Relaxed structures: Ta3N5

Biaxial strain was applied to Ta3N5 in the (001) plane. Positive strain is tensile. The atoms and the rest of the lattice relaxed, so that the only stress is the imposed one.

Ta3N5 (Cmcm), -1.2% biaxial strain in the (001) plane, relaxed in PBE (VASP):
{"group": "Cmcm", "cell": {"a": 3.859, "b": 10.189, "c": 10.444}, "sites": [["N", "4c", 0, 0.2345, 0.75], ["N", "8f", 0, 0.0471, 0.1193], ["N", "8f", 0, 0.3081, 0.0744], ["Ta", "4c", 0, 0.1971, 0.25], ["Ta", "8f", 0, 0.1339, 0.5589]]}

Ta3N5 (Cmcm), -2.4% biaxial strain in the (001) plane, relaxed in PBE (VASP):
{"group": "Cmcm", "cell": {"a": 3.812, "b": 10.065, "c": 10.554}, "sites": [["N", "4c", 0, 0.232, 0.75], ["N", "8f", 0, 0.0474, 0.1192], ["N", "8f", 0, 0.3074, 0.075], ["Ta", "4c", 0, 0.1965, 0.25], ["Ta", "8f", 0, 0.1342, 0.5585]]}

Ta3N5 (Cmcm), -3.6% biaxial strain in the (001) plane, relaxed in PBE (VASP):
{"group": "Cmcm", "cell": {"a": 3.766, "b": 9.941, "c": 10.675}, "sites": [["N", "4c", 0, 0.2291, 0.75], ["N", "8f", 0, 0.0478, 0.119], ["N", "8f", 0, 0.3064, 0.0758], ["Ta", "4c", 0, 0.1959, 0.25], ["Ta", "8f", 0, 0.1345, 0.5581]]}

Ta3N5 (Cmcm), -3.6% biaxial strain in the (001) plane, other dimensions held, relaxed in PBE (VASP):
{"group": "Cmcm", "cell": {"a": 3.766, "b": 9.941, "c": 10.345}, "sites": [["N", "4c", 0, 0.2297, 0.75], ["N", "8f", 0, 0.0475, 0.121], ["N", "8f", 0, 0.3084, 0.0738], ["Ta", "4c", 0, 0.1983, 0.25], ["Ta", "8f", 0, 0.134, 0.5587]]}
